Orthorhombic Sc6AlInN8 from first principles

Sc6AlInN8 was built from Sc3InN4 (Pmmm; itself made from ScN by substitution) by replacing 50% of the In by Al in an ordered pattern.

We optimised the atoms and lattice with plane-wave r2SCAN in VASP, keeping the symmetry. We then ran the hybrid HSE06 (VASP) on the result. For comparison we relaxed it with PBEsol (VASP).

Computing times, on virtual CPUs of a shared Intel Xeon server
Method | k-points | One run
r2SCAN (VASP) | 8×6×2 | 3.8 min on 4 CPUs
PBEsol (VASP) | 8×6×2 | 3.9 min on 2 CPUs
HSE06 (VASP) | 5×3×1 | 5.1 min on 8 CPUs
One run is the wall time to compute the 16-atom cell from scratch, at fixed geometry with those k-points, plus any analysis of its bands, orbitals and charges, which differs between methods.

The crystal is orthorhombic (Pmm2). Its primitive cell in fractional coordinates:
a, b, c = 3.158, 4.503, 12.666 Å; α, β, γ = 90°, 90°, 90°
N 0 0.5 0.2588
N 0.5 0 0.3742
N 0 0.5 0.4809
N 0.5 0 0.6223
N 0 0.5 0.7543
N 0.5 0 0.8755
N 0 0.5 0.004
N 0.5 0 0.1276
Sc 0 0 0.0031
Sc 0.5 0.5 0.1303
Sc 0 0 0.2542
Sc 0 0 0.4941
Sc 0 0 0.7504
Sc 0.5 0.5 0.8772
Al 0.5 0.5 0.3724
In 0.5 0.5 0.6207

At 0 K, the machine-learned potential PET-OMAD-S finds it unstable, with imaginary vibration at the zone centre (down to 62i cm⁻¹).

Band gap (eV): r2SCAN gives 0.81, HSE06 gives 1.46, PBEsol gives 0.31
Formation energy (eV/atom): r2SCAN gives −1.776, PBEsol gives −1.663
Volume per atom (Å³): r2SCAN gives 11.26, PBEsol gives 11.05
Harmonic-mean electron mass (m_e): r2SCAN gives 0.300, PBEsol gives 0.227
Harmonic-mean hole mass (m_e): r2SCAN gives 0.46, PBEsol gives 0.46

In r2SCAN the gap is direct; the valence edge is mainly N p; the conduction edge is mainly Sc d. r2SCAN in the program GPAW has no result, as it didn't converge within the allowed steps. LDA in the program GPAW has no result, as it didn't converge within the allowed steps.